Relaxed structures: H2Mg2SiO5

One point defect at a time was put into H2Mg2SiO5: H vacancy (site 1 of 2); Mg-on-Si antisite. The perfect cell has 40 atoms. Its lattice was held, and the atoms relaxed.

H2Mg2SiO5 (Cm), relaxed in PBEsol (VASP):
{"group": "Cm", "cell": {"a": 9.885, "b": 10.793, "c": 5.043, "beta": 120.68}, "sites": [["H", "2a", 0.089, 0, 0.2598], ["H", "2a", 0.1167, 0, 0.7919], ["H", "2a", 0.3833, 0.5, 0.5587], ["H", "2a", 0.4109, 0.5, 0.0818], ["Mg", "4b", 0.2037, 0.3388, 0.2032], ["Mg", "4b", 0.2963, 0.1612, 0.7958], ["O", "2a", 0.1935, 0, 0.7233], ["O", "2a", 0.3065, 0.5, 0.3364], ["O", "2a", 0.4999, 0.5, 0.0443], ["O", "2a", 0.5, 0, 0.6073], ["O", "4b", 0, 0.3413, 0.1848], ["O", "4b", 0.1595, 0.2931, 0.7902], ["O", "4b", 0.3405, 0.2069, 0.4712], ["Si", "4b", 0, 0.3542, 0.5062]]}
